Monoclinic KOsOCl4 from first principles

The starting structure is a calculated one from the Open Quantum Materials Database.

Method
We optimised the atoms and lattice with plane-wave r2SCAN+D3(BJ) in VASP, keeping the symmetry. We then ran MVS (VASP) on the result. For comparison we relaxed it with rev-vdW-DF2 (VASP).

Computing times, on virtual CPUs of a shared Intel Xeon server
Method | k-points | One run
r2SCAN+D3(BJ) (VASP) | 10×10×6 | not given
r2SCAN+D3(BJ) (GPAW) | 10×10×6 | 36 min on 8 CPUs
rev-vdW-DF2 (VASP) | 10×10×6 | not given
MVS (VASP) | 10×10×6 | not given
HSE06+D3(BJ) (VASP) | 6×6×3 | not given
One run is the wall time to compute the 7-atom cell from scratch, at fixed geometry with those k-points, plus any analysis of its bands, orbitals and charges, which differs between methods.

r2SCAN+D3(BJ) tends to overstate a metal's moments. MVS is the meta-GGA “made very simple”, a forerunner of SCAN. The density of states is a broadened average over interpolated bands, and can be 20% or more from the value at the Fermi level itself. The spins were started parallel, and another order may lie lower. The k-mesh alone can make changes of about 3% in the density of states, so its trend here is hardly resolved. A review of the runs doubts the spin moment per atom from r2SCAN+D3(BJ) (VASP), MVS (VASP) and HSE06+D3(BJ) (VASP), as the k-mesh, or the interpolation on it, may be too coarse.

Structure
data_KOsOCl4
_symmetry_space_group_name_H-M 'C2/m'
_symmetry_Int_Tables_number 12
_cell_length_a 12.132
_cell_length_b 3.706
_cell_length_c 7.224
_cell_angle_alpha 90
_cell_angle_beta 108.33
_cell_angle_gamma 90
loop_
_atom_site_label
_atom_site_fract_x
_atom_site_fract_y
_atom_site_fract_z
O1 0 0 0.5
Cl1 0.3532 0 0.1954
Cl2 0.6402 0 0.3398
K1 0 0 0
Os1 0 0.5 0.5

Properties
Property | Method and value
Formation energy (eV/atom) | r2SCAN+D3(BJ) gives −1.225, rev-vdW-DF2 gives −1.164
Spin moment per atom (μB) | r2SCAN+D3(BJ) gives 0.14, rev-vdW-DF2 gives 0.13, MVS gives 0.14
Volume per atom (Å³) | r2SCAN+D3(BJ) gives 22.02, rev-vdW-DF2 gives 22.06
Density of states at E_F (states/eV per atom) | r2SCAN+D3(BJ) gives 0.54, rev-vdW-DF2 gives 0.66, MVS gives 0.40

It has no band gap in r2SCAN+D3(BJ), and the states at the Fermi level are mainly Os d and Cl p. Local-orbital LDA in the program SIESTA disagrees on the density of states at E_F, giving 0.93 states/eV per atom.